Tetragonal RuNi3Si8 from first principles

RuNi3Si8 was built from CoNi3Si8 (P4/mmm; itself made from NiSi2 by substitution) by replacing Co by Ru.

The geometry is from PBE (Quantum ESPRESSO, 45 Ry cutoff) under symmetry constraints. Values from the machine-learned potential SevenNet-l3i5 follow a separate relaxation.

Computing times, on virtual CPUs of a shared server
Method | k-points | One run
PBE (Quantum ESPRESSO) | 9×9×3 | 2.4 min on 8 CPUs
SevenNet-l3i5 | n/a | under 1 s on 1 CPU
One run is the wall time to compute the 12-atom cell from scratch, at fixed geometry with those k-points, plus any analysis of its bands, orbitals and charges, which differs between methods.

The density of states is a broadened average over interpolated bands, and can be 20% or more from the value at the Fermi level itself. The properties listed below are for a state with no moment on Ni.

The crystal is tetragonal (P4/mmm). Its primitive cell in extended XYZ format, in Å:
12
Lattice="3.8894 0 0 0 3.8894 0 0 0 10.9568" pbc="T T T"
Si 0 1.945 6.941
Si 0 1.945 4.016
Si 1.945 0 4.016
Si 1.945 0 1.336
Si 0 1.945 1.336
Si 0 1.945 9.621
Si 1.945 0 9.621
Si 1.945 0 6.941
Ru 1.945 1.945 5.478
Ni 0 0 8.356
Ni 0 0 2.601
Ni 1.945 1.945 0

At 0 K, SevenNet-l3i5 finds no imaginary vibration in a supercell of 48 atoms.

Formation energy (eV/atom): PBE gives −0.353, SevenNet-l3i5 gives −0.398
Volume per atom (Å³): PBE gives 13.81, SevenNet-l3i5 gives 13.78
Bulk modulus (GPa): SevenNet-l3i5 gives 174
Density of states within 0.4 eV of E_F (states/eV per atom): PBE gives 0.25

It has no band gap in PBE. The tight-binding model GFN1-xTB disagrees on the volume per atom, giving 15.19 Å³.